Relaxed structures: AgBr3

In AgBr3, every Br atom was replaced by Cl or I. Each began in the structure of AgBr3, and the atoms and the lattice relaxed within its symmetry.

AgBr3 (R-3m), relaxed in HSE06 (our DFT code):
{"group": "R-3m", "cell": {"a": 4.367, "c": 23.806}, "sites": [["Ag", "3a", 0, 0, 0], ["Br", "3b", 0, 0, 0.5], ["Br", "6c", 0, 0, 0.3934]]}

AgBr3 (R-3m), relaxed in BEEF-vdW (VASP):
{"group": "R-3m", "cell": {"a": 4.371, "c": 24.606}, "sites": [["Ag", "3a", 0, 0, 0], ["Br", "3b", 0, 0, 0.5], ["Br", "6c", 0, 0, 0.3941]]}

AgBr3 (R-3m), relaxed in LDA (GPAW) (doubtful: it relaxed to a cell whose proportions differ from the given one's by over 8%):
{"group": "R-3m", "cell": {"a": 4.055, "c": 23.926}, "sites": [["Ag", "3a", 0, 0, 0], ["Br", "3b", 0, 0, 0.5], ["Br", "6c", 0, 0, 0.3933]]}

AgBr3 (R-3m), relaxed in rSCAN (GPAW):
{"group": "R-3m", "cell": {"a": 4.238, "c": 24.251}, "sites": [["Ag", "3a", 0, 0, 0], ["Br", "3b", 0, 0, 0.5], ["Br", "6c", 0, 0, 0.3939]]}

AgBr3 (R-3m), relaxed in r2SCAN0 (our DFT code):
{"group": "R-3m", "cell": {"a": 4.28, "c": 23.948}, "sites": [["Ag", "3a", 0, 0, 0], ["Br", "3b", 0, 0, 0.5], ["Br", "6c", 0, 0, 0.3943]]}

AgBr3 (R-3m), relaxed in vdW-DF-cx (SIESTA) (doubtful: it relaxed to a cell whose proportions differ from the given one's by over 8%):
{"group": "R-3m", "cell": {"a": 4.083, "c": 24.555}, "sites": [["Ag", "3a", 0, 0, 0], ["Br", "3b", 0, 0, 0.5], ["Br", "6c", 0, 0, 0.3939]]}

AgCl3 (R-3m), unstable to distortion according to a learned potential, relaxed in HSE06 (our DFT code):
{"group": "R-3m", "cell": {"a": 4.21, "c": 21.783}, "sites": [["Ag", "3a", 0, 0, 0], ["Cl", "3b", 0, 0, 0.5], ["Cl", "6c", 0, 0, 0.3957]]}

AgCl3 (R-3m), unstable to distortion according to a learned potential, relaxed in r2SCAN (our DFT code):
{"group": "R-3m", "cell": {"a": 4.05, "c": 22.294}, "sites": [["Ag", "3a", 0, 0, 0], ["Cl", "3b", 0, 0, 0.5], ["Cl", "6c", 0, 0, 0.3964]]}

AgCl3 (R-3m), unstable to distortion according to a learned potential, relaxed in BEEF-vdW (VASP):
{"group": "R-3m", "cell": {"a": 4.177, "c": 22.589}, "sites": [["Ag", "3a", 0, 0, 0], ["Cl", "3b", 0, 0, 0.5], ["Cl", "6c", 0, 0, 0.3968]]}

AgCl3 (R-3m), unstable to distortion according to a learned potential, relaxed in LDA (GPAW) (doubtful: it relaxed to a cell whose proportions differ from the given one's by over 8%):
{"group": "R-3m", "cell": {"a": 3.844, "c": 22.074}, "sites": [["Ag", "3a", 0, 0, 0], ["Cl", "3b", 0, 0, 0.5], ["Cl", "6c", 0, 0, 0.3964]]}

AgCl3 (R-3m), unstable to distortion according to a learned potential, relaxed in rSCAN (GPAW):
{"group": "R-3m", "cell": {"a": 4.021, "c": 22.327}, "sites": [["Ag", "3a", 0, 0, 0], ["Cl", "3b", 0, 0, 0.5], ["Cl", "6c", 0, 0, 0.3967]]}

AgCl3 (R-3m), unstable to distortion according to a learned potential, relaxed in vdW-DF-cx (SIESTA) (doubtful: it relaxed to a cell whose proportions differ from the given one's by over 8%):
{"group": "R-3m", "cell": {"a": 3.853, "c": 22.892}, "sites": [["Ag", "3a", 0, 0, 0], ["Cl", "3b", 0, 0, 0.5], ["Cl", "6c", 0, 0, 0.3977]]}

AgI3 (R-3m), relaxed in HSE06 (our DFT code):
{"group": "R-3m", "cell": {"a": 4.6, "c": 26.705}, "sites": [["Ag", "3a", 0, 0, 0], ["I", "3b", 0, 0, 0.5], ["I", "6c", 0, 0, 0.3909]]}

AgI3 (R-3m), relaxed in BEEF-vdW (VASP):
{"group": "R-3m", "cell": {"a": 4.638, "c": 27.41}, "sites": [["Ag", "3a", 0, 0, 0], ["I", "3b", 0, 0, 0.5], ["I", "6c", 0, 0, 0.3914]]}

AgI3 (R-3m), relaxed in LDA (GPAW):
{"group": "R-3m", "cell": {"a": 4.321, "c": 26.655}, "sites": [["Ag", "3a", 0, 0, 0], ["I", "3b", 0, 0, 0.5], ["I", "6c", 0, 0, 0.3905]]}

AgI3 (R-3m), relaxed in rSCAN (GPAW):
{"group": "R-3m", "cell": {"a": 4.528, "c": 27.098}, "sites": [["Ag", "3a", 0, 0, 0], ["I", "3b", 0, 0, 0.5], ["I", "6c", 0, 0, 0.3911]]}

AgI3 (R-3m), relaxed in r2SCAN0 (our DFT code):
{"group": "R-3m", "cell": {"a": 4.535, "c": 26.844}, "sites": [["Ag", "3a", 0, 0, 0], ["I", "3b", 0, 0, 0.5], ["I", "6c", 0, 0, 0.3918]]}

AgI3 (R-3m), relaxed in vdW-DF-cx (SIESTA) (doubtful: it relaxed to a cell whose proportions differ from the given one's by over 8%):
{"group": "R-3m", "cell": {"a": 4.32, "c": 27.467}, "sites": [["Ag", "3a", 0, 0, 0], ["I", "3b", 0, 0, 0.5], ["I", "6c", 0, 0, 0.3911]]}
